Relaxed structures: Sn6Se5Te

In Sn6Se5Te, every Sn atom was replaced by Zn, Cd or Hg. Each began in the structure of Sn6Se5Te, and the atoms and the lattice relaxed within its symmetry.

Zn6Se5Te (P-3m1), unstable to distortion according to a learned potential, relaxed in PBEsol (VASP):
{"group": "P-3m1", "cell": {"a": 3.755, "c": 18.741}, "sites": [["Se", "1a", 0, 0, 0], ["Se", "2d", "1/3", "2/3", 0.1628], ["Se", "2d", "1/3", "2/3", 0.6739], ["Te", "1b", 0, 0, 0.5], ["Zn", "2c", 0, 0, 0.2393], ["Zn", "2d", "1/3", "2/3", 0.4007], ["Zn", "2d", "1/3", "2/3", 0.9203]]}

Hg6Se5Te (P-3m1), unstable to distortion according to a learned potential, relaxed in r2SCAN (VASP):
{"group": "P-3m1", "cell": {"a": 4.096, "c": 20.246}, "sites": [["Hg", "2c", 0, 0, 0.2429], ["Hg", "2d", "1/3", "2/3", 0.4065], ["Hg", "2d", "1/3", "2/3", 0.919], ["Se", "1a", 0, 0, 0], ["Se", "2d", "1/3", "2/3", 0.1637], ["Se", "2d", "1/3", "2/3", 0.6726], ["Te", "1b", 0, 0, 0.5]]}

Hg6Se5Te (P-3m1), unstable to distortion according to a learned potential, relaxed in PBEsol (VASP):
{"group": "P-3m1", "cell": {"a": 4.041, "c": 20.053}, "sites": [["Hg", "2c", 0, 0, 0.2434], ["Hg", "2d", "1/3", "2/3", 0.4068], ["Hg", "2d", "1/3", "2/3", 0.9188], ["Se", "1a", 0, 0, 0], ["Se", "2d", "1/3", "2/3", 0.1636], ["Se", "2d", "1/3", "2/3", 0.6727], ["Te", "1b", 0, 0, 0.5]]}

Hg6Se5Te (P-3m1), held on the lattice of Sn6Se5Te, relaxed in r2SCAN (VASP):
{"group": "P-3m1", "cell": {"a": 4.295, "c": 21.047}, "sites": [["Hg", "2c", 0, 0, 0.2387], ["Hg", "2d", "1/3", "2/3", 0.4039], ["Hg", "2d", "1/3", "2/3", 0.9209], ["Se", "1a", 0, 0, 0], ["Se", "2d", "1/3", "2/3", 0.1658], ["Se", "2d", "1/3", "2/3", 0.6693], ["Te", "1b", 0, 0, 0.5]]}

Hg6Se5Te (P-3m1), held on the lattice of Sn6Se5Te, relaxed in PBEsol (VASP):
{"group": "P-3m1", "cell": {"a": 4.245, "c": 20.794}, "sites": [["Hg", "2c", 0, 0, 0.2416], ["Hg", "2d", "1/3", "2/3", 0.4057], ["Hg", "2d", "1/3", "2/3", 0.9196], ["Se", "1a", 0, 0, 0], ["Se", "2d", "1/3", "2/3", 0.1649], ["Se", "2d", "1/3", "2/3", 0.6706], ["Te", "1b", 0, 0, 0.5]]}
